Relaxed structures: Cu2InGaO4

Shear strain was applied to Cu2InGaO4 between [1-100] and [0001]. The strain is the decrease of the right angle between them, in hundredths of a radian. Only the atoms relaxed in the strained cells.

Cu2InGaO4 (P-3m1), +1.12% shear strain between [1-100] and [0001], relaxed in PBEsol (VASP):
{"group": "C2/m", "cell": {"a": 5.434, "b": 3.137, "c": 11.544, "beta": 90.64}, "sites": [["Cu", "4i", 0.1667, 0.5, 0.2416], ["Ga", "2a", 0, 0, 0], ["In", "2c", 0, 0, 0.5], ["O", "4i", 0.1646, 0.5, 0.4003], ["O", "4i", 0.1684, 0.5, 0.0826]]}

Cu2InGaO4 (P-3m1), +2.25% shear strain between [1-100] and [0001], relaxed in PBEsol (VASP):
{"group": "C2/m", "cell": {"a": 5.435, "b": 3.137, "c": 11.544, "beta": 91.29}, "sites": [["Cu", "4i", 0.1668, 0.5, 0.2416], ["Ga", "2a", 0, 0, 0], ["In", "2c", 0, 0, 0.5], ["O", "4i", 0.1625, 0.5, 0.4003], ["O", "4i", 0.1701, 0.5, 0.0826]]}

Cu2InGaO4 (P-3m1), +3.38% shear strain between [1-100] and [0001], relaxed in PBEsol (VASP):
{"group": "C2/m", "cell": {"a": 5.435, "b": 3.137, "c": 11.545, "beta": 91.94}, "sites": [["Cu", "4i", 0.1667, 0.5, 0.2416], ["Ga", "2a", 0, 0, 0], ["In", "2c", 0, 0, 0.5], ["O", "4i", 0.1603, 0.5, 0.4002], ["O", "4i", 0.1718, 0.5, 0.0826]]}
